Relaxed structures: K2PdCl6

In K2PdCl6, one Cl atom in 24 was replaced by O or Se. All runs used one cell of 36 atoms, in which the atoms and the lattice relaxed.

O substituting for Cl in K2PdCl6 (Fm-3m), 1 in 24, spin-polarized, relaxed in PBE (Quantum ESPRESSO):
{"group": "P4mm", "cell": {"a": 9.931, "c": 9.883}, "sites": [["Cl", "1a", 0, 0, 0.2357], ["Cl", "1a", 0, 0, 0.7609], ["Cl", "1b", 0.5, 0.5, 0.7692], ["Cl", "2c", 0, 0.5, 0.2615], ["Cl", "2c", 0, 0.5, 0.7362], ["Cl", "4e", 0, 0.2363, 0.9982], ["Cl", "4e", 0, 0.2637, 0.4988], ["Cl", "4f", 0.2367, 0.5, 0.4975], ["Cl", "4f", 0.2633, 0.5, 0.0112], ["K", "4d", 0.2508, 0.2508, 0.2507], ["K", "4d", 0.2514, 0.2514, 0.7508], ["O", "1b", 0.5, 0.5, 0.2041], ["Pd", "1a", 0, 0, 0.9983], ["Pd", "1b", 0.5, 0.5, 0.0105], ["Pd", "2c", 0, 0.5, 0.4984]]}

Se substituting for Cl in K2PdCl6 (Fm-3m), 1 in 24, spin-polarized, relaxed in PBE (Quantum ESPRESSO):
{"group": "P4mm", "cell": {"a": 10.166, "c": 9.485}, "sites": [["Cl", "1a", 0, 0, 0.2347], ["Cl", "1a", 0, 0, 0.7405], ["Cl", "1b", 0.5, 0.5, 0.7825], ["Cl", "2c", 0, 0.5, 0.2441], ["Cl", "2c", 0, 0.5, 0.738], ["Cl", "4e", 0, 0.231, 0.9862], ["Cl", "4e", 0, 0.2686, 0.4938], ["Cl", "4f", 0.2366, 0.5, 0.4789], ["Cl", "4f", 0.2695, 0.5, 0.0403], ["K", "4d", 0.2345, 0.2345, 0.2471], ["K", "4d", 0.256, 0.256, 0.7451], ["Pd", "1a", 0, 0, 0.9861], ["Pd", "1b", 0.5, 0.5, 0.0409], ["Pd", "2c", 0, 0.5, 0.4904], ["Se", "1b", 0.5, 0.5, 0.3047]]}
